Crystal record: Ni4PbO8 (R-3m)

The starting structure is that of CaNi4O8 (R-3m), with Ca replaced by Pb.

Method
VASP relaxed the atoms and the lattice in PBE+U, with PBE PAW potentials (O, Ni_pv, Pb_d), a 520 eV cutoff, Gaussian smearing of 0.05 eV, U = 6.2 eV on Ni d and 5×5×5 k-points along the computed cell's own vectors. r2SCAN was run once at that geometry, with no U, from the same starting spins. The spins are collinear and spin–orbit coupling is left out, so no moment has an orbital part. An atom's moment is the part within a sphere round it, so the atoms' moments needn't add up to the cell's. In a test, such moments on V to Ni lay typically 0.2 to 0.4 μB from measured ordered moments. In a test, a search of spin orders like the one below ended with antiparallel spins for three in four known antiferromagnets, and with parallel ones for seven in eight ferromagnets.

Computing times, on virtual CPUs of a shared server
Method | k-points | Work | Runs | Total CPU time
PBE+U (VASP) | 5×5×5 | 1 cell of 13 atoms, relaxed | 18 | 13 h
r2SCAN (VASP) | 5×5×5 | 1 cell of 13 atoms, fixed geometry | 1 | 48 min
A total includes any relaxation, mostly from another method's geometry, and further runs for band edges, spin states, other properties or references, whose cells and meshes can differ.

A machine-learned potential finds that the relaxed structure, once disturbed, distorts and gains about 20 meV per atom or more. In a metal, r2SCAN tends to overstate moments. The PBE+U formation energy is against the pure elements, each relaxed by the same method but with no U on Ni. It includes the fitted corrections of Wang et al. (2021) that the Materials Project uses: −0.687 eV for each O and −2.541 eV for each Ni. In a test on known compounds, such values lay typically 0.05 eV per atom from measured enthalpies, and over 0.18 in one case of ten. It doesn't show whether the crystal is stable against other compounds.

Structure
The crystal is trigonal, R-3m (No. 166, hexagonal axes), with a = 5.793 Å, c = 17.373 Å. These and the sites are of the conventional cell, and the computed one has 13 atoms.

Element | Site | Position | Spin moment in PBE+U (μB) | Spin moment in r2SCAN (μB)
O | 6c | 0, 0, 0.2794 | −0.31 | −0.04
O | 18h | 0.1725, 0.3450, 0.0588 | −0.23 | 0.00
Ni | 3a | 0, 0, 0 | 1.59 | 1.38
Ni | 9e | 0, 1/2, 0 | 0.94 | 0.23
Pb | 3b | 0, 0, 1/2 | −0.08 | −0.01

Results
Property | Method and value
Net spin moment of the 13-atom cell | PBE+U gives 2.00 μB, r2SCAN gives 2.00 μB
Formation energy | PBE+U gives −0.948 eV/atom
Volume | PBE+U gives 12.95 Å³ per atom

In PBE+U the state given has parallel spins, and no gap or one of under 0.1 eV. Its spins started with sizes of 3 μB on Ni. The crystal was first relaxed from a start with parallel spins, and two other patterns of signs were then tried at that geometry. The first state is the one given. The nearest other had antiparallel spins that cancel, and lay 20 meV per atom of Ni above it. An order that wasn't tried may lie lower. The relaxation kept the symmetry of the atoms and their starting spins. Any distortions of under 0.02 Å were then averaged out. r2SCAN reached another spin state than PBE+U did.